Relaxed structures: MgCdZn4O6

In MgCdZn4O6, every Zn atom was replaced by Sn or Hg. Each began in the structure of MgCdZn4O6, and the atoms and the lattice relaxed within its symmetry.

MgCdSn4O6 (P3m1), unstable to distortion according to a learned potential, relaxed in PBEsol (VASP):
{"group": "P3m1", "cell": {"a": 3.391, "c": 20.23}, "sites": [["Cd", "1b", "1/3", "2/3", 0.9922], ["Mg", "1b", "1/3", "2/3", 0.6743], ["O", "1b", "1/3", "2/3", 0.1034], ["O", "1b", "1/3", "2/3", 0.4677], ["O", "1b", "1/3", "2/3", 0.7753], ["O", "1c", "2/3", "1/3", 0.2878], ["O", "1c", "2/3", "1/3", 0.6543], ["O", "1c", "2/3", "1/3", 0.949], ["Sn", "1b", "1/3", "2/3", 0.3428], ["Sn", "1c", "2/3", "1/3", 0.1595], ["Sn", "1c", "2/3", "1/3", 0.5244], ["Sn", "1c", "2/3", "1/3", 0.8299]]}

MgCdSn4O6 (P3m1), held on the lattice of MgCdZn4O6, relaxed in PBEsol (VASP):
{"group": "P3m1", "cell": {"a": 3.287, "c": 16.061}, "sites": [["Cd", "1b", "1/3", "2/3", 0.9989], ["Mg", "1b", "1/3", "2/3", 0.6565], ["O", "1b", "1/3", "2/3", 0.1902], ["O", "1b", "1/3", "2/3", 0.4452], ["O", "1b", "1/3", "2/3", 0.7841], ["O", "1c", "2/3", "1/3", 0.2851], ["O", "1c", "2/3", "1/3", 0.6814], ["O", "1c", "2/3", "1/3", 0.9347], ["Sn", "1b", "1/3", "2/3", 0.3223], ["Sn", "1c", "2/3", "1/3", 0.1254], ["Sn", "1c", "2/3", "1/3", 0.5226], ["Sn", "1c", "2/3", "1/3", 0.8141]]}
